Relaxed structures: Mo4S3Se4Te

One point defect at a time was put into Mo4S3Se4Te: S vacancy (site 1 of 3); Mo vacancy (site 2 of 4). The perfect cell has 48 atoms. Its lattice was held, and the atoms relaxed.

Mo4S3Se4Te (P3m1), relaxed in PBE+D3(BJ):
{"group": "P3m1", "cell": {"a": 3.256, "c": 25.175}, "sites": [["Mo", "1a", 0, 0, 0.3764], ["Mo", "1a", 0, 0, 0.8753], ["Mo", "1b", "1/3", "2/3", 0.1338], ["Mo", "1b", "1/3", "2/3", 0.6205], ["S", "1a", 0, 0, 0.1932], ["S", "1a", 0, 0, 0.5602], ["S", "1b", "1/3", "2/3", 0.9355], ["Se", "1a", 0, 0, 0.6877], ["Se", "1b", "1/3", "2/3", 0.3096], ["Se", "1b", "1/3", "2/3", 0.4431], ["Se", "1b", "1/3", "2/3", 0.8079], ["Te", "1a", 0, 0, 0.0566]]}

A neutral S vacancy (site 1 of 3) in Mo4S3Se4Te (P3m1), 48-atom cell, spin-polarized, relaxed in PBE+D3(BJ):
{"group": "P3m1", "cell": {"a": 6.512, "c": 25.175}, "sites": [["Mo", "1a", 0, 0, 0.1248], ["Mo", "1a", 0, 0, 0.6236], ["Mo", "1b", "1/3", "2/3", 0.3799], ["Mo", "1b", "1/3", "2/3", 0.8657], ["Mo", "3d", 0.3312, 0.1656, 0.38], ["Mo", "3d", 0.3333, "1/6", 0.8657], ["Mo", "3d", 0.5, 0.0001, 0.6234], ["Mo", "3d", 0.5, 0.0001, 0.1248], ["S", "1a", 0, 0, 0.8063], ["S", "1b", "1/3", "2/3", 0.0646], ["S", "3d", 0, 0.5, 0.8063], ["S", "3d", 0.0021, 0.5011, 0.4398], ["S", "3d", 0.3334, 0.1667, 0.0646], ["Se", "1a", 0, 0, 0.3144], ["Se", "1b", "1/3", "2/3", 0.1922], ["Se", "1b", "1/3", "2/3", 0.5566], ["Se", "1b", "1/3", "2/3", 0.6901], ["Se", "3d", 0.3328, 0.1664, 0.5566], ["Se", "3d", 0.333, 0.1665, 0.1922], ["Se", "3d", 0.3336, 0.1668, 0.6902], ["Se", "3d", 0.5024, 0.0048, 0.3131], ["Te", "1a", 0, 0, 0.9429], ["Te", "3d", 0.5, 0, 0.9429]]}

A neutral Mo vacancy (site 2 of 4) in Mo4S3Se4Te (P3m1), 48-atom cell, spin-polarized, relaxed in PBE+D3(BJ):
{"group": "P3m1", "cell": {"a": 6.512, "c": 25.175}, "sites": [["Mo", "1a", 0, 0, 0.1244], ["Mo", "1a", 0, 0, 0.6229], ["Mo", "1b", "1/3", "2/3", 0.8653], ["Mo", "3d", 0.0002, 0.5001, 0.6231], ["Mo", "3d", 0.3333, 0.1667, 0.8654], ["Mo", "3d", 0.3401, 0.1701, 0.3837], ["Mo", "3d", 0.5001, 0.0002, 0.1248], ["S", "1a", 0, 0, 0.4422], ["S", "1a", 0, 0, 0.8061], ["S", "1b", "1/3", "2/3", 0.0647], ["S", "3d", 0.0107, 0.5053, 0.4375], ["S", "3d", 0.3339, 0.1669, 0.0645], ["S", "3d", 0.5, 0.0001, 0.8061], ["Se", "1a", 0, 0, 0.3169], ["Se", "1b", "1/3", "2/3", 0.1922], ["Se", "1b", "1/3", "2/3", 0.5564], ["Se", "1b", "1/3", "2/3", 0.69], ["Se", "3d", 0.3324, 0.1662, 0.1922], ["Se", "3d", 0.3331, 0.1665, 0.6898], ["Se", "3d", 0.334, 0.167, 0.5562], ["Se", "3d", 0.5029, 0.0058, 0.3128], ["Te", "1a", 0, 0, 0.9427], ["Te", "3d", 0.0001, 0.5, 0.9427]]}
